Computed properties of Hf2Si6C7Ge (P3m1)

This crystal was derived from Sn2Si6C7Ge (P3m1; itself made from SiC by substitution) by replacing Sn by Hf.

PBEsol: plane-wave DFT (VASP), gave the structure
MACE-MPA-0: machine-learned potential, relaxed for itself

Computing times, on virtual CPUs of a shared server
Method | k-points | One run
PBEsol (VASP) | 11×11×2 | 11 min on 2 CPUs
MACE-MPA-0 | n/a | under 1 s on 1 CPU
One run is the wall time to compute the 16-atom cell from scratch, at fixed geometry with those k-points, plus any analysis of its bands, orbitals and charges, which differs between methods.

A machine-learned potential finds that this structure, once disturbed, distorts and gains at least 123 meV per atom. The density of states is a broadened average over interpolated bands, and can be 20% or more from the value at the Fermi level itself. The formation energy's elemental references include diamond-cubic C.

The crystal is trigonal (P3m1). Its primitive cell in fractional coordinates:
a, b, c = 3.2, 3.2, 22.675 Å; α, β, γ = 90°, 90°, 120°
C 0 0 0.3821
C 0.3333 0.6667 0.1635
C 0.6667 0.3333 0.272
C 0.6667 0.3333 0.0266
C 0.3333 0.6667 0.6031
C 0.6667 0.3333 0.7132
C 0.6667 0.3333 0.4929
Si 0 0 0.4656
Si 0.3333 0.6667 0.2446
Si 0.6667 0.3333 0.3552
Si 0.3333 0.6667 0.6866
Si 0.6667 0.3333 0.7966
Si 0.6667 0.3333 0.576
Ge 0 0 0.8664
Hf 0.6667 0.3333 0.1216
Hf 0 0 0.9861

At 0 K, MACE-MPA-0 finds a vibration that is very soft or unstable.

Property | PBEsol | MACE-MPA-0
Formation energy (eV/atom) | −0.070 | −0.098
Volume per atom (Å³) | 12.57 | 12.88
Density of states within 0.4 eV of E_F (states/eV per atom) | 0.10 | n/a

It has no band gap in PBEsol. The tight-binding model GFN1-xTB has no result, as it failed a test of convergence.